Sb2O2Se (P21/m)

This crystal was derived from Sb2O2S (P21/m) by replacing S by Se.

We optimised the atoms and lattice with plane-wave r2SCAN+D3(BJ) in our DFT code, keeping the symmetry. For comparison we relaxed it with the hybrid HSE06+D3(BJ) (our DFT code), rVV10 (our DFT code) and the machine-learned potential MACE-MPA-0+D3(BJ).

Computing times, on virtual CPUs of a shared AMD EPYC server
Method | k-points | One run
r2SCAN+D3(BJ) (our DFT code) | 5×7×3 | 63 s on 1 CPU
r2SCAN+D3(BJ) (VASP) | 5×7×3 | not given
rVV10 (our DFT code) | 5×7×3 | 64 s on 1 CPU
r2SCAN+D4 (our DFT code) | 5×7×3 | 41 s on 1 CPU
DD-RSH-CAM (VASP) | 3×4×2 | not given
HSE06+D3(BJ) (our DFT code) | 3×5×2 | 56 s on 1 CPU
HSE06+D3(BJ) (VASP) | 3×5×2 | not given
MACE-MPA-0+D3(BJ) | n/a | under 1 s on 1 CPU
One run is the wall time to compute the 10-atom cell from scratch, at fixed geometry with those k-points, plus any analysis of its bands, orbitals and charges, which differs between methods. One run of DD-RSH-CAM (VASP) leaves out the run for its permittivity. Semilocal runs correct the energies, forces and stresses of HSE06+D3(BJ) (our DFT code) and HSE06+D3(BJ) (VASP) for a coarse k-mesh, and a single run's time leaves them out.

A machine-learned potential finds that this structure, once disturbed, distorts and gains at least 20 meV per atom. Spin-orbit coupling is left out of the properties listed below, though the crystal holds Sb. HSE06+D3(BJ) (our DFT code): In tests on layered crystals, this functional made a layer's own lattice about 1% too small, and put the layers about 3% too close. The HSE06+D3(BJ) k-mesh is coarse, which can put its gap about 0.05 eV off.

Monoclinic, P21/m (No. 11), with a = 5.643 Å, b = 3.543 Å, c = 11.387 Å, β = 90.7°
O 2e (0.886, 1/4, 0.0673), 2e (0.222, 3/4, 0.1657)
Se 2e (0.281, 1/4, 0.4126)
Sb 2e (0.023, 3/4, 0.3105), 2e (0.234, 1/4, 0.0451)

Property | r2SCAN+D3(BJ) | HSE06+D3(BJ) | rVV10 | MACE-MPA-0+D3(BJ)
Band gap (eV) | 1.92 | 2.26 | 1.45 | n/a
Formation energy (eV/atom) | −0.910 | −0.799 | −0.906 | −0.993
Volume per atom (Å³) | 22.76 | 20.96 | 22.91 | 21.20
Bulk modulus (GPa) | n/a | n/a | n/a | 19
Harmonic-mean electron mass (m_e) | 0.700 | 0.592 | 0.681 | n/a
Harmonic-mean hole mass (m_e) | n/a | n/a | 1.58 | n/a

In r2SCAN+D3(BJ) the gap is indirect; the valence edge is mainly O p and Se p; the conduction edge is mainly Sb p and Se p. The hybrid DD-RSH-CAM in the program VASP disagrees on the band gap, giving 2.91 eV. LDA in the program VASP has no result, as it relaxes the crystal to another structure.

At 0 K, r2SCAN+D3(BJ) finds it unstable, with imaginary vibration at the zone centre (down to 122i cm⁻¹).